Relaxed structures: NaAg3Li4S4

Biaxial strain was applied to NaAg3Li4S4 in the (001) plane. Positive strain is tensile. The atoms and the rest of the lattice relaxed, so that the only stress is the imposed one.

NaAg3Li4S4 (P-43m), -1% biaxial strain in the (001) plane, relaxed in PBE (GPAW):
{"group": "P-42m", "cell": {"a": 5.997, "c": 6.114}, "sites": [["Ag", "1b", 0.5, 0.5, 0.5], ["Ag", "2e", 0, 0.5, 0], ["Li", "1a", 0, 0, 0], ["Li", "1d", 0.5, 0.5, 0], ["Li", "2f", 0, 0.5, 0.5], ["Na", "1c", 0, 0, 0.5], ["S", "4n", 0.2533, 0.2533, 0.7532]]}

NaAg3Li4S4 (P-43m), +1% biaxial strain in the (001) plane, relaxed in PBE (GPAW):
{"group": "P-42m", "cell": {"a": 6.118, "c": 6.003}, "sites": [["Ag", "1b", 0.5, 0.5, 0.5], ["Ag", "2e", 0, 0.5, 0], ["Li", "1a", 0, 0, 0], ["Li", "1d", 0.5, 0.5, 0], ["Li", "2f", 0, 0.5, 0.5], ["Na", "1c", 0, 0, 0.5], ["S", "4n", 0.2535, 0.2535, 0.7537]]}

NaAg3Li4S4 (P-43m), +2% biaxial strain in the (001) plane, relaxed in PBE (GPAW):
{"group": "P-42m", "cell": {"a": 6.179, "c": 5.951}, "sites": [["Ag", "1b", 0.5, 0.5, 0.5], ["Ag", "2e", 0, 0.5, 0], ["Li", "1a", 0, 0, 0], ["Li", "1d", 0.5, 0.5, 0], ["Li", "2f", 0, 0.5, 0.5], ["Na", "1c", 0, 0, 0.5], ["S", "4n", 0.2536, 0.2536, 0.754]]}

NaAg3Li4S4 (P-43m), +2% biaxial strain in the (001) plane, other dimensions held, relaxed in PBE (GPAW):
{"group": "P-42m", "cell": {"a": 6.179, "c": 6.058}, "sites": [["Ag", "1b", 0.5, 0.5, 0.5], ["Ag", "2e", 0, 0.5, 0], ["Li", "1a", 0, 0, 0], ["Li", "1d", 0.5, 0.5, 0], ["Li", "2f", 0, 0.5, 0.5], ["Na", "1c", 0, 0, 0.5], ["S", "4n", 0.2539, 0.2539, 0.7541]]}
